Relaxed structures: TaSiAs

Films of TaSiAs with (100) faces were cut to different thicknesses. Each has the bulk's composition, and bare surfaces. The in-plane lattice was held at the bulk's, and all atoms relaxed.

The (100) surface of TaSiAs (P4/nmm), 3.5 Å film, relaxed in PBEsol (GPAW):
6
Lattice="3.4815 0 0 0 7.8582 0 0 0 14.7399" pbc="T T F"
As 1.741 4.281 5.785
Si 0 0.523 6.785
Ta 0 5.452 7.255
Ta 1.741 2.406 7.485
Si 1.741 7.335 7.955
As 0 3.578 8.955

The (100) surface of TaSiAs (P4/nmm), 5.2 Å film, relaxed in PBEsol (GPAW):
9
Lattice="3.4815 0 0 0 7.8582 0 0 0 16.4798" pbc="T T F"
Si 0 0.096 6.492
As 1.741 4.689 6.536
Ta 1.741 2.018 6.623
Si 1.741 0.008 8.24
As 0 3.093 8.24
Ta 0 5.808 8.24
Ta 1.741 2.018 9.857
As 1.741 4.689 9.943
Si 0 0.096 9.988

The (100) surface of TaSiAs (P4/nmm), 7.0 Å film, relaxed in PBEsol (GPAW):
12
Lattice="3.4815 0 0 0 7.8582 0 0 0 18.2197" pbc="T T F"
Si 0 0.074 6.486
As 1.741 4.672 6.563
Ta 1.741 2.009 6.663
As 0 3.115 8.221
Ta 0 5.835 8.215
Si 1.741 7.855 8.216
Si 0 0.004 10.003
Ta 1.741 2.023 10.005
As 1.741 4.743 9.998
Ta 0 5.849 11.557
As 0 3.187 11.656
Si 1.741 7.784 11.733

The (100) surface of TaSiAs (P4/nmm), 8.7 Å film, relaxed in PBEsol (GPAW):
15
Lattice="3.4815 0 0 0 7.8582 0 0 0 19.9597" pbc="T T F"
Si 0 0.075 6.469
As 1.741 4.682 6.569
Ta 1.741 2.012 6.673
Si 1.741 0.001 8.199
As 0 3.105 8.226
Ta 0 5.835 8.23
Si 0 0.013 9.98
Ta 1.741 2.002 9.98
As 1.741 4.797 9.98
As 0 3.105 11.734
Ta 0 5.835 11.73
Si 1.741 0.001 11.761
Ta 1.741 2.012 13.286
As 1.741 4.682 13.391
Si 0 0.075 13.491
